Relaxed structures: WMoS3Se

In WMoS3Se, one Mo atom in 4 was replaced by Cr or Sb. All runs used one cell of 24 atoms, in which the atoms and the lattice relaxed.

Cr substituting for Mo in WMoS3Se (P3m1), 1 in 4, relaxed in PBE+D3(BJ) (GPAW) (doubtful):
{"group": "P3m1", "cell": {"a": 6.335, "c": 12.242}, "sites": [["Cr", "1a", 0, 0, 0.2568], ["Mo", "3d", 0.0016, 0.5008, 0.258], ["S", "1a", 0, 0, 0.6191], ["S", "1a", 0, 0, 0.8755], ["S", "1b", "1/3", "2/3", 0.3851], ["S", "3d", 0.3216, 0.1608, 0.3797], ["S", "3d", 0.5001, 0.0001, 0.8756], ["S", "3d", 0.5001, 0.0002, 0.6189], ["Se", "1b", "1/3", "2/3", 0.1166], ["Se", "3d", 0.3245, 0.1622, 0.1203], ["W", "1b", "1/3", "2/3", 0.7473], ["W", "3d", 0.3333, 0.1667, 0.7473]]}

Sb substituting for Mo in WMoS3Se (P3m1), 1 in 4, spin-polarized, relaxed in PBE+D3(BJ) (GPAW):
{"group": "P3m1", "cell": {"a": 6.491, "c": 12.186}, "sites": [["Mo", "3d", 0.5017, 0.0034, 0.2565], ["S", "1a", 0, 0, 0.6201], ["S", "1a", 0, 0, 0.8733], ["S", "1b", "1/3", "2/3", 0.3783], ["S", "3d", 0.0001, 0.5, 0.6201], ["S", "3d", 0.3562, 0.1781, 0.3883], ["S", "3d", 0.5, 0.0001, 0.8735], ["Sb", "1a", 0, 0, 0.266], ["Se", "1b", "1/3", "2/3", 0.119], ["Se", "3d", 0.3495, 0.1748, 0.1135], ["W", "1b", "1/3", "2/3", 0.7469], ["W", "3d", 0.3335, 0.1667, 0.7468]]}
